Tetragonal SrCaCoMoO6 from first principles

This crystal was modelled from Sr2CoMoO6 (I4/m) by replacing 50% of the Sr by Ca in an ordered pattern, then rearranging the Ca and Sr atoms into a pattern of space group P42/m.

Method
VASP relaxed the cell in r2SCAN, with PBE PAW potentials (O, Ca_sv, Co, Sr_sv, Mo_sv), a 520 eV cutoff, Gaussian smearing of 0.1 eV. A copy was also relaxed with PBEsol (VASP) and the machine-learned potential SevenNet-l3i5.

Computing times, on virtual CPUs of a shared AMD EPYC server
Method | k-points | One run
r2SCAN (VASP) | 6×6×4 | not given
PBEsol (VASP) | 6×6×4 | not given
HSE06 (VASP) | 3×3×2 | not given
SevenNet-l3i5 | n/a | 1.6 s on 1 CPU
PBEsol+DMFT (w2dynamics) | 6×6×4 | 29 min on 8 CPUs
One run is the wall time to compute the 20-atom cell from scratch, at fixed geometry with those k-points, plus any analysis of its bands, orbitals and charges, which differs between methods. DMFT's k-points and times are for primitive cells, which can have fewer atoms, and one run covers its bands and all the iterations of its loop.

A machine-learned potential finds that this structure, once disturbed, distorts and gains at least 7 meV per atom. r2SCAN often misses the gap of magnetic compounds like this one. The density of states is a broadened average over interpolated bands, and can be 20% or more from the value at the Fermi level itself. Bulk SrCaCoMoO6 (P42/m order) was computed with parallel spins. At its relaxed geometry under PBEsol, one antiparallel start ends about 20 meV per magnetic atom higher, and no other order was tried. The k-mesh alone can make changes of about 3% in the density of states, so its trend here is hardly resolved.

Structure
The crystal is tetragonal, P42/m (No. 84), with a = 5.420 Å, c = 8.086 Å. Its sites are O 4i (1/2, 0, 0.238), 4j (0.688, 0.301, 0), 4j (0.205, 0.193, 0); Co 2c (0, 1/2, 0); Ca 2f (1/2, 1/2, 1/4); Sr 2e (0, 0, 1/4); Mo 2d (1/2, 0, 0).

Stability
At 0 K, SevenNet-l3i5 finds it unstable, with imaginary vibration at the zone centre (down to 101i cm⁻¹). In r2SCAN another ordering, of space group I-4, lies 5 meV/atom lower.

Properties
Property | r2SCAN | PBEsol | SevenNet-l3i5
Formation energy (eV/atom) | −2.529 | −2.314 | n/a
Spin moment per atom (μB) | 0.30 | 0.30 | n/a
Volume per atom (Å³) | 11.88 | 11.61 | 12.45
Density of states within 0.4 eV of E_F (states/eV per atom) | 0.18 | 0.36 | n/a

It has no band gap in r2SCAN, and the states at the Fermi level are mainly Co d. Dynamical mean-field theory (PBEsol+DMFT in w2dynamics; U = 8.1 eV and J = 0.88 eV on Co d; U = 3.7 eV and J = 0.53 eV on Mo d; a static U of 8 eV on O p) describes the paramagnet at 600 K. Such results depend on U and J, and a gap is typically 0.6 eV off. The paramagnet is an insulator, whose states are 74% Co and Mo d just below the gap and 70% just above. It has a gap of about 1.4 eV and unscreened d moments of up to 2.8 μB.